Relaxed structures: Sc3Pd2Cu

Films of Sc3Pd2Cu with (110) faces were cut to different thicknesses. Each has the bulk's composition, and bare surfaces. The in-plane lattice was held at the bulk's, and all atoms relaxed.

Sc3Pd2Cu (P4/mmm), relaxed in PBEsol:
{"group": "P4/mmm", "cell": {"a": 3.262, "c": 9.667}, "sites": [["Cu", "1d", 0.5, 0.5, 0.5], ["Pd", "2h", 0.5, 0.5, 0.1668], ["Sc", "1a", 0, 0, 0], ["Sc", "2g", 0, 0, 0.3371]]}

Sc3Pd2Cu (P4/mmm), relaxed in r2SCAN+D3(BJ):
{"group": "P4/mmm", "cell": {"a": 3.266, "c": 9.687}, "sites": [["Cu", "1d", 0.5, 0.5, 0.5], ["Pd", "2h", 0.5, 0.5, 0.1671], ["Sc", "1a", 0, 0, 0], ["Sc", "2g", 0, 0, 0.3376]]}

The (110) surface of Sc3Pd2Cu (P4/mmm), 4.6 Å film, relaxed in r2SCAN:
12
Lattice="9.7541 0 0 0 4.6498 0 0 0 15.2965" pbc="T T F"
Sc 0 2.325 6.452
Sc 3.214 2.325 6.461
Sc 6.54 2.325 6.461
Pd 1.635 0 6.714
Pd 8.119 0 6.714
Cu 4.877 0 6.848
Cu 4.877 2.325 8.449
Pd 1.635 2.325 8.582
Pd 8.119 2.325 8.582
Sc 0 0 8.845
Sc 3.214 0 8.836
Sc 6.54 0 8.836

The (110) surface of Sc3Pd2Cu (P4/mmm), 4.6 Å film, relaxed in PBEsol:
12
Lattice="9.6681 0 0 0 4.6126 0 0 0 15.2965" pbc="T T F"
Sc 0 2.306 6.448
Sc 3.185 2.306 6.458
Sc 6.484 2.306 6.458
Pd 1.618 0 6.728
Pd 8.05 0 6.728
Cu 4.834 0 6.861
Cu 4.834 2.306 8.435
Pd 1.618 2.306 8.569
Pd 8.05 2.306 8.569
Sc 0 0 8.849
Sc 3.185 0 8.839
Sc 6.484 0 8.839

The (110) surface of Sc3Pd2Cu (P4/mmm), 4.6 Å film, relaxed in r2SCAN+D3(BJ):
12
Lattice="9.6853 0 0 0 4.6186 0 0 0 15.2965" pbc="T T F"
Sc 0 2.309 6.44
Sc 3.199 2.309 6.446
Sc 6.487 2.309 6.446
Pd 1.628 0 6.713
Pd 8.058 0 6.713
Cu 4.843 0 6.843
Cu 4.843 2.309 8.453
Pd 1.628 2.309 8.584
Pd 8.058 2.309 8.584
Sc 0 0 8.857
Sc 3.199 0 8.851
Sc 6.487 0 8.851

The (110) surface of Sc3Pd2Cu (P4/mmm), 6.9 Å film, relaxed in r2SCAN:
18
Lattice="9.7541 0 0 0 4.6498 0 0 0 17.593" pbc="T T F"
Sc 0 2.325 6.438
Sc 3.241 2.325 6.503
Sc 6.513 2.325 6.503
Pd 1.643 0 6.672
Cu 4.877 0 6.712
Pd 8.112 0 6.672
Sc 0 0 8.797
Sc 3.255 0 8.797
Sc 6.499 0 8.797
Pd 1.6 2.325 8.797
Cu 4.877 2.325 8.797
Pd 8.154 2.325 8.797
Pd 1.643 0 10.921
Cu 4.877 0 10.881
Pd 8.112 0 10.921
Sc 3.241 2.325 11.09
Sc 6.513 2.325 11.09
Sc 0 2.325 11.155

The (110) surface of Sc3Pd2Cu (P4/mmm), 6.9 Å film, relaxed in PBEsol:
18
Lattice="9.6681 0 0 0 4.6126 0 0 0 17.593" pbc="T T F"
Sc 0 2.306 6.451
Sc 3.21 2.306 6.518
Sc 6.458 2.306 6.518
Pd 1.627 0 6.685
Cu 4.834 0 6.727
Pd 8.041 0 6.685
Sc 0 0 8.797
Sc 3.228 0 8.797
Sc 6.44 0 8.797
Pd 1.583 2.306 8.797
Cu 4.834 2.306 8.797
Pd 8.085 2.306 8.797
Pd 1.627 0 10.908
Cu 4.834 0 10.866
Pd 8.041 0 10.908
Sc 0 2.306 11.142
Sc 3.21 2.306 11.075
Sc 6.458 2.306 11.075

The (110) surface of Sc3Pd2Cu (P4/mmm), 6.9 Å film, relaxed in r2SCAN+D3(BJ):
18
Lattice="9.6853 0 0 0 4.6186 0 0 0 17.593" pbc="T T F"
Sc 0 2.309 6.427
Sc 3.222 2.309 6.492
Sc 6.463 2.309 6.492
Pd 1.631 0 6.669
Cu 4.843 0 6.712
Pd 8.054 0 6.669
Sc 0 0 8.797
Sc 3.235 0 8.797
Sc 6.451 0 8.797
Pd 1.593 2.309 8.797
Cu 4.843 2.309 8.797
Pd 8.093 2.309 8.797
Pd 1.631 0 10.924
Cu 4.843 0 10.881
Pd 8.054 0 10.924
Sc 3.222 2.309 11.101
Sc 6.463 2.309 11.101
Sc 0 2.309 11.166

The (110) surface of Sc3Pd2Cu (P4/mmm), 9.2 Å film, relaxed in r2SCAN:
24
Lattice="9.7541 0 0 0 4.6498 0 0 0 19.8896" pbc="T T F"
Sc 0 2.325 6.438
Sc 3.249 2.325 6.424
Sc 6.505 2.325 6.424
Pd 1.648 0 6.702
Cu 4.877 0 6.719
Pd 8.106 0 6.702
Cu 4.877 2.325 8.518
Pd 1.63 2.325 8.724
Pd 8.124 2.325 8.724
Sc 0 0 8.816
Sc 3.301 0 8.832
Sc 6.453 0 8.832
Sc 0 2.325 11.073
Sc 3.301 2.325 11.057
Sc 6.453 2.325 11.057
Pd 1.63 0 11.166
Pd 8.124 0 11.166
Cu 4.877 0 11.371
Pd 1.648 2.325 13.188
Cu 4.877 2.325 13.171
Pd 8.106 2.325 13.188
Sc 0 0 13.452
Sc 3.249 0 13.466
Sc 6.505 0 13.466

The (110) surface of Sc3Pd2Cu (P4/mmm), 9.2 Å film, relaxed in PBEsol:
24
Lattice="9.6681 0 0 0 4.6126 0 0 0 19.8896" pbc="T T F"
Sc 3.217 2.306 6.444
Sc 6.451 2.306 6.444
Sc 0 2.306 6.452
Pd 1.632 0 6.727
Pd 8.036 0 6.727
Cu 4.834 0 6.751
Cu 4.834 2.306 8.53
Pd 1.613 2.306 8.722
Pd 8.055 2.306 8.722
Sc 0 0 8.831
Sc 3.268 0 8.845
Sc 6.4 0 8.845
Sc 3.268 2.306 11.045
Sc 6.4 2.306 11.045
Sc 0 2.306 11.059
Pd 1.613 0 11.168
Pd 8.055 0 11.168
Cu 4.834 0 11.36
Cu 4.834 2.306 13.138
Pd 1.632 2.306 13.163
Pd 8.036 2.306 13.163
Sc 0 0 13.438
Sc 3.217 0 13.445
Sc 6.451 0 13.445

The (110) surface of Sc3Pd2Cu (P4/mmm), 9.2 Å film, relaxed in r2SCAN+D3(BJ):
24
Lattice="9.6853 0 0 0 4.6186 0 0 0 19.8896" pbc="T T F"
Sc 0 2.309 6.436
Sc 3.231 2.309 6.414
Sc 6.455 2.309 6.414
Pd 1.638 0 6.708
Cu 4.843 0 6.722
Pd 8.048 0 6.708
Cu 4.843 2.309 8.52
Pd 1.623 2.309 8.73
Pd 8.062 2.309 8.73
Sc 0 0 8.823
Sc 3.284 0 8.84
Sc 6.401 0 8.84
Sc 3.284 2.309 11.05
Sc 6.401 2.309 11.05
Sc 0 2.309 11.066
Pd 1.623 0 11.16
Pd 8.062 0 11.16
Cu 4.843 0 11.37
Pd 1.638 2.309 13.181
Cu 4.843 2.309 13.167
Pd 8.048 2.309 13.181
Sc 0 0 13.453
Sc 3.231 0 13.475
Sc 6.455 0 13.475
